Crystal record: Fe2CrO4 (Imma)

Fe2CrO4 was built from Mn2CrO4 (C2/c) by replacing Mn by Fe.

The geometry is from r2SCAN (VASP, 520 eV cutoff) under symmetry constraints. Values from PBEsol (VASP) and the machine-learned potential MACE-MPA-0 follow a separate relaxation.

Computing times, on virtual CPUs of a shared Intel Xeon server
Method | k-points | One run
r2SCAN (VASP) | 6×6×7 | 15 min on 16 CPUs
PBEsol (VASP) | 6×6×7 | 2.9 min on 16 CPUs
MACE-MPA-0 | n/a | under 1 s on 1 CPU
One run is the wall time to compute the 14-atom cell from scratch, at fixed geometry with those k-points, plus any analysis of its bands, orbitals and charges, which differs between methods.

r2SCAN tends to overstate a metal's moments. r2SCAN often misses the gap of magnetic compounds like this one. The spins were started antiparallel, and another order may lie lower.

The crystal is orthorhombic (Imma). Its primitive cell in extended XYZ format, in Å:
14
Lattice="4.1747 -4.1936 -0.077 4.1747 4.1936 -0.077 -4.1884 0 4.2524" pbc="T T T"
O 4.143 1.98 -0.045
O 2.112 1.98 2.017
O 0.018 -1.98 4.143
O 2.049 -1.98 2.081
O 2.171 0.058 0.044
O 0.077 -0.058 2.17
O 1.99 -0.058 4.055
O 4.084 0.058 1.929
Cr 2.08 0 2.049
Cr 4.175 0 -0.077
Fe 2.087 2.097 -0.038
Fe 1.033 3.099 3.112
Fe -0.007 -2.097 2.088
Fe 3.128 -3.099 0.986

At 0 K, MACE-MPA-0 finds no imaginary vibration at the zone centre.

Property | r2SCAN | PBEsol | MACE-MPA-0
Formation energy (eV/atom) | −1.905 | −1.537 | n/a
Spin moment per atom (μB) | 0.41 | 0.32 | n/a
Volume per atom (Å³) | 10.44 | 10.02 | 11.42
Bulk modulus (GPa) | n/a | n/a | 156

It has no band gap in r2SCAN, and the states at the Fermi level are mainly Fe d.

The measured saturation moment per atom is 0.3143 μB at 50 K (Chambers et al., 2017; on samples of about this composition whose sites are disordered; it includes the orbital moment; on deposited layers), while r2SCAN gives 0.41 μB.